Relaxed structures: CaCd2Sb2

In CaCd2Sb2, a fraction x of the Ca atoms was replaced by Sr. Every composition used one cell of 10 atoms with 2 of these sites, and the atoms and the lattice relaxed.

CaCd2Sb2 (C2/m), relaxed in r2SCAN (our DFT code):
{"group": "C2/m", "cell": {"a": 8.105, "b": 4.682, "c": 7.628, "beta": 90.03}, "sites": [["Ca", "2a", 0, 0, 0], ["Cd", "4i", 0.1666, 0.5, 0.63], ["Sb", "4i", 0.1667, 0.5, 0.2381]]}

CaCd2Sb2 (C2/m), relaxed in PBE (our DFT code):
{"group": "C2/m", "cell": {"a": 8.172, "b": 4.722, "c": 7.644, "beta": 90.01}, "sites": [["Ca", "2a", 0, 0, 0], ["Cd", "4i", 0.1668, 0.5, 0.6305], ["Sb", "4i", 0.1666, 0.5, 0.2357]]}

CaCd2Sb2 (C2/m), relaxed in r2SCAN+rVV10 (our DFT code):
{"group": "C2/m", "cell": {"a": 8.06, "b": 4.656, "c": 7.575, "beta": 90.0}, "sites": [["Ca", "2a", 0, 0, 0], ["Cd", "4i", 0.1668, 0.5, 0.6294], ["Sb", "4i", 0.1666, 0.5, 0.2369]]}

SrCaCd4Sb4 (C2/m), relaxed in PBE (our DFT code):
{"group": "C2/m", "cell": {"a": 17.59, "b": 4.762, "c": 8.231, "beta": 117.87}, "sites": [["Ca", "2d", 0, 0.5, 0.5], ["Cd", "4i", 0.1831, 0.5, 0.0173], ["Cd", "4i", 0.1856, 0, 0.5174], ["Sb", "4i", 0.1212, 0.5, 0.2927], ["Sb", "4i", 0.1219, 0, 0.7838], ["Sr", "2a", 0, 0, 0]]}

SrCaCd4Sb4 (C2/m), relaxed in r2SCAN+rVV10 (our DFT code):
{"group": "C2/m", "cell": {"a": 17.405, "b": 4.694, "c": 8.117, "beta": 117.74}, "sites": [["Ca", "2d", 0, 0.5, 0.5], ["Cd", "4i", 0.1837, 0.5, 0.018], ["Cd", "4i", 0.1861, 0, 0.5178], ["Sb", "4i", 0.1217, 0.5, 0.293], ["Sb", "4i", 0.1224, 0, 0.7844], ["Sr", "2a", 0, 0, 0]]}

SrCaCd4Sb4 (C2/m), relaxed in AM05 (SIESTA):
{"group": "C2/m", "cell": {"a": 17.18, "b": 4.673, "c": 8.078, "beta": 118.02}, "sites": [["Ca", "2d", 0, 0.5, 0.5], ["Cd", "4i", 0.1842, 0.5, 0.0182], ["Cd", "4i", 0.1863, 0, 0.5179], ["Sb", "4i", 0.1208, 0.5, 0.2919], ["Sb", "4i", 0.1215, 0, 0.7835], ["Sr", "2a", 0, 0, 0]]}

SrCd2Sb2 (C2/m), relaxed in r2SCAN (our DFT code):
{"group": "C2/m", "cell": {"a": 8.226, "b": 4.751, "c": 7.881, "beta": 90.0}, "sites": [["Cd", "4i", 0.1667, 0.5, 0.6315], ["Sb", "4i", 0.1666, 0.5, 0.2519], ["Sr", "2a", 0, 0, 0]]}

SrCd2Sb2 (C2/m), relaxed in PBEsol (VASP):
{"group": "C2/m", "cell": {"a": 8.148, "b": 4.707, "c": 7.737, "beta": 90.01}, "sites": [["Cd", "4i", 0.1667, 0.5, 0.6322], ["Sb", "4i", 0.1666, 0.5, 0.2493], ["Sr", "2a", 0, 0, 0]]}

SrCd2Sb2 (C2/m), relaxed in AM05 (SIESTA):
{"group": "C2/m", "cell": {"a": 8.133, "b": 4.697, "c": 7.71, "beta": 90.01}, "sites": [["Cd", "4i", 0.1667, 0.5, 0.6297], ["Sb", "4i", 0.1667, 0.5, 0.249], ["Sr", "2a", 0, 0, 0]]}
